Relaxed structures: CuCrTe2

Superlattices of CuCrTe2 and CuSbTe2 were built with (0001) interfaces. Each has n planes of Cr and then n of Sb, and n was varied. Indices refer to the conventional cell of the ordered crystal (R-3m). Each stands free: its atoms and lattice relaxed, so the two kinds of layer share one in-plane lattice. The two pure crystals are given unstrained, in the same structure.

Cu2CrSbTe4 (R-3m), 1 + 1 superlattice, spin-polarized, unstable to distortion according to a learned potential, relaxed in PBEsol:
{"group": "R-3m", "cell": {"a": 4.152, "c": 47.868}, "sites": [["Cr", "3a", 0, 0, 0], ["Cu", "6c", 0, 0, 0.2548], ["Sb", "3b", 0, 0, 0.5], ["Te", "6c", 0, 0, 0.2045], ["Te", "6c", 0, 0, 0.3052]]}

Cu2CrSbTe4 (R-3m), 2 + 2 superlattice, spin-polarized, unstable to distortion according to a learned potential, relaxed in r2SCAN:
{"group": "R-3m", "cell": {"a": 4.232, "c": 96.283}, "sites": [["Cr", "6c", 0, 0, 0.3729], ["Cu", "3a", 0, 0, 0], ["Cu", "3b", 0, 0, 0.5], ["Cu", "6c", 0, 0, 0.2542], ["Sb", "6c", 0, 0, 0.1229], ["Te", "6c", 0, 0, 0.0252], ["Te", "6c", 0, 0, 0.2291], ["Te", "6c", 0, 0, 0.2794], ["Te", "6c", 0, 0, 0.4749]]}

Cu2CrSbTe4 (R-3m), 2 + 2 superlattice, spin-polarized, unstable to distortion according to a learned potential, relaxed in PBEsol:
{"group": "R-3m", "cell": {"a": 4.149, "c": 95.804}, "sites": [["Cr", "6c", 0, 0, 0.3727], ["Cu", "3a", 0, 0, 0], ["Cu", "3b", 0, 0, 0.5], ["Cu", "6c", 0, 0, 0.2547], ["Sb", "6c", 0, 0, 0.1227], ["Te", "6c", 0, 0, 0.0252], ["Te", "6c", 0, 0, 0.2296], ["Te", "6c", 0, 0, 0.2799], ["Te", "6c", 0, 0, 0.4749]]}

CuSbTe2 (R-3m), unstable to distortion according to a learned potential, relaxed in r2SCAN:
{"group": "R-3m", "cell": {"a": 4.497, "c": 24.398}, "sites": [["Cu", "3a", 0, 0, 0], ["Sb", "3b", 0, 0, 0.5], ["Te", "6c", 0, 0, 0.0988]]}

CuSbTe2 (R-3m), unstable to distortion according to a learned potential, relaxed in PBEsol:
{"group": "R-3m", "cell": {"a": 4.457, "c": 24.188}, "sites": [["Cu", "3a", 0, 0, 0], ["Sb", "3b", 0, 0, 0.5], ["Te", "6c", 0, 0, 0.0991]]}
